Relaxed structures: Ga2NP

Biaxial strain was applied to Ga2NP in the (0001) plane. Positive strain is tensile. The atoms and the rest of the lattice relaxed, so that the only stress is the imposed one.

Ga2NP (P3m1), -1.5% biaxial strain in the (0001) plane, relaxed in PBE (VASP):
{"group": "P3m1", "cell": {"a": 3.501, "c": 5.94}, "sites": [["Ga", "1a", 0, 0, 0.0401], ["Ga", "1b", "1/3", "2/3", 0.4681], ["N", "1a", 0, 0, 0.3729], ["P", "1b", "1/3", "2/3", 0.8689]]}

Ga2NP (P3m1), +1.5% biaxial strain in the (0001) plane, relaxed in PBE (VASP):
{"group": "P3m1", "cell": {"a": 3.608, "c": 5.862}, "sites": [["Ga", "1a", 0, 0, 0.036], ["Ga", "1b", "1/3", "2/3", 0.4671], ["N", "1a", 0, 0, 0.3736], ["P", "1b", "1/3", "2/3", 0.8733]]}

Ga2NP (P3m1), +3% biaxial strain in the (0001) plane, relaxed in PBE (VASP):
{"group": "P3m1", "cell": {"a": 3.661, "c": 5.827}, "sites": [["Ga", "1a", 0, 0, 0.0342], ["Ga", "1b", "1/3", "2/3", 0.4665], ["N", "1a", 0, 0, 0.3739], ["P", "1b", "1/3", "2/3", 0.8754]]}

Ga2NP (P3m1), +3% biaxial strain in the (0001) plane, other dimensions held, relaxed in PBE (VASP):
{"group": "P3m1", "cell": {"a": 3.661, "c": 5.899}, "sites": [["Ga", "1a", 0, 0, 0.0352], ["Ga", "1b", "1/3", "2/3", 0.4673], ["N", "1a", 0, 0, 0.3725], ["P", "1b", "1/3", "2/3", 0.8751]]}
